Relaxed structures: LiNbO3

In LiNbO3, every Li atom was replaced by Na or K. Each began in the structure of LiNbO3, and the atoms and the lattice relaxed within its symmetry.

LiNbO3 (R-3), relaxed in optB86b-vdW (VASP):
{"group": "R-3", "cell": {"a": 5.208, "c": 14.171}, "sites": [["Li", "6c", 0, 0, 0.1426], ["Nb", "6c", 0, 0, 0.356], ["O", "18f", 0.0166, 0.3765, 0.9218]]}

NaNbO3 (R-3), relaxed in optB86b-vdW (VASP):
{"group": "R-3", "cell": {"a": 5.349, "c": 15.528}, "sites": [["Na", "6c", 0, 0, 0.1416], ["Nb", "6c", 0, 0, 0.3516], ["O", "18f", 0.0113, 0.6155, 0.9275]]}

NaNbO3 (R-3), relaxed in r2SCAN+D3(BJ) (our DFT code):
{"group": "R-3", "cell": {"a": 5.326, "c": 15.375}, "sites": [["Na", "6c", 0, 0, 0.1419], ["Nb", "6c", 0, 0, 0.3521], ["O", "18f", 0.0115, 0.3957, 0.9272]]}

NaNbO3 (R-3), relaxed in optB88-vdW (SIESTA):
{"group": "R-3", "cell": {"a": 5.379, "c": 15.585}, "sites": [["Na", "6c", 0, 0, 0.141], ["Nb", "6c", 0, 0, 0.3521], ["O", "18f", 0.012, 0.6152, 0.9272]]}

KNbO3 (R-3), relaxed in optB86b-vdW (VASP):
{"group": "R-3", "cell": {"a": 5.464, "c": 17.561}, "sites": [["K", "6c", 0, 0, 0.1379], ["Nb", "6c", 0, 0, 0.3458], ["O", "18f", 0.0074, 0.5802, 0.9337]]}

KNbO3 (R-3), relaxed in r2SCAN+D3(BJ) (our DFT code):
{"group": "R-3", "cell": {"a": 5.443, "c": 17.518}, "sites": [["K", "6c", 0, 0, 0.1384], ["Nb", "6c", 0, 0, 0.3458], ["O", "18f", 0.0073, 0.5795, 0.9339]]}

KNbO3 (R-3), relaxed in optB88-vdW (SIESTA):
{"group": "R-3", "cell": {"a": 5.493, "c": 17.469}, "sites": [["K", "6c", 0, 0, 0.1374], ["Nb", "6c", 0, 0, 0.3467], ["O", "18f", 0.0083, 0.4282, 0.9329]]}
